Relaxed structures: In5Ga2AlSb8

The amount of Sn in In5Ga2AlSb8 was varied, by putting it in place of one In atom (site 3 of 3) in cells of 32 and 16 atoms. In each cell the atoms and the lattice relaxed.

Sn substituting for In (site 3 of 3) in In5Ga2AlSb8 (Amm2), 10% Sn, relaxed in r2SCAN:
32
Lattice="-9.0886 0 0 -4.5443 -9.067 6.4152 4.5443 9.0814 6.4356" pbc="T T T"
In -9.074 -2.246 1.652
In -4.559 -2.246 1.652
In -4.552 2.209 1.671
In 0.008 2.209 1.671
Sb -6.816 -2.118 3.339
Sb -2.272 -2.116 3.333
Sb -6.816 2.149 3.347
Sb -2.272 2.135 3.336
Sn -11.361 -4.544 4.827
In -6.816 -4.54 4.77
In -2.272 4.545 4.814
In 2.272 4.556 4.823
Al -6.816 0.015 4.955
Al -2.272 0.016 4.975
Sb -9.056 -4.468 6.521
Sb -4.577 -4.468 6.521
Sb -4.549 0.019 6.46
Sb 0.005 0.019 6.46
Sb -4.542 4.493 6.497
Sb -0.002 4.493 6.497
Ga -9.096 -2.204 7.986
Ga -4.537 -2.204 7.986
Ga -4.529 2.265 7.973
Ga -0.015 2.265 7.973
Sb -6.816 -2.302 9.442
Sb -6.816 2.285 9.448
Sb -2.272 -2.292 9.455
Sb -2.272 2.303 9.458
In -6.816 -0.017 11.119
In -2.272 0.004 11.104
Sb -4.538 0.008 12.774
Sb -0.006 0.008 12.774

Sn substituting for In (site 3 of 3) in In5Ga2AlSb8 (Amm2), 10% Sn, relaxed in PBE:
32
Lattice="-9.1943 0 0 -4.5972 -9.18 6.4903 4.5972 9.1867 6.4998" pbc="T T T"
In -9.179 -2.271 1.677
In -4.613 -2.271 1.677
In -4.609 2.229 1.689
In 0.012 2.229 1.689
Sb -6.896 -2.142 3.382
Sb -2.299 -2.14 3.376
Sb -6.896 2.171 3.388
Sb -2.299 2.156 3.369
In -6.896 -4.596 4.823
Sn -11.493 -4.598 4.881
In -2.299 4.595 4.864
In 2.299 4.608 4.875
Al -6.896 0.014 5.006
Al -2.299 0.019 5.026
Sb -4.603 0.019 6.52
Sb 0.005 0.019 6.52
Sb -9.165 -4.533 6.593
Sb -4.626 -4.533 6.593
Sb -4.595 4.548 6.565
Sb -0.002 4.548 6.565
Ga -9.205 -2.233 8.066
Ga -4.586 -2.233 8.066
Ga -4.582 2.291 8.057
Ga -0.015 2.291 8.057
Sb -6.896 -2.34 9.541
Sb -2.299 -2.325 9.56
Sb -6.896 2.305 9.557
Sb -2.299 2.323 9.562
In -6.896 -0.03 11.242
In -2.299 -0.003 11.226
Sb -4.591 -0.005 12.914
Sb -0.006 -0.005 12.914

Sn substituting for In (site 3 of 3) in In5Ga2AlSb8 (Amm2), 20% Sn, relaxed in r2SCAN:
16
Lattice="-4.5914 0 0 0 9.0626 -6.4068 0 -9.0686 -6.4153" pbc="T T T"
In 0 -2.259 -11.171
In 0 2.197 -11.149
Sb -2.296 -2.121 -9.499
Sb -2.296 2.13 -9.5
Sn -2.296 -4.564 -8.016
In -2.296 4.539 -8.015
Al -2.296 0.014 -7.86
Sb 0 0.023 -6.391
Sb 0 4.475 -6.354
Sb 0 -4.453 -6.293
Ga 0 2.259 -4.862
Ga 0 -2.171 -4.829
Sb -2.296 -2.316 -3.41
Sb -2.296 2.244 -3.424
In -2.296 -0.036 -1.725
Sb 0 -0.01 -0.077

Sn substituting for In (site 3 of 3) in In5Ga2AlSb8 (Amm2), 20% Sn, relaxed in PBE:
16
Lattice="-4.6257 0 0 0 9.194 -6.5136 0 -9.1879 -6.5051" pbc="T T T"
In 0 -2.277 -11.337
In 0 2.224 -11.324
Sb -2.313 -2.137 -9.63
Sb -2.313 2.166 -9.641
Sn -2.313 -4.613 -8.146
In -2.313 4.608 -8.144
Al -2.313 0.029 -7.986
Sb 0 0.038 -6.494
Sb 0 4.549 -6.455
Sb 0 -4.52 -6.385
Ga 0 -2.195 -4.92
Ga 0 2.305 -4.944
Sb -2.313 -2.349 -3.458
Sb -2.313 2.28 -3.458
In -2.313 -0.041 -1.752
Sb 0 -0.019 -0.076
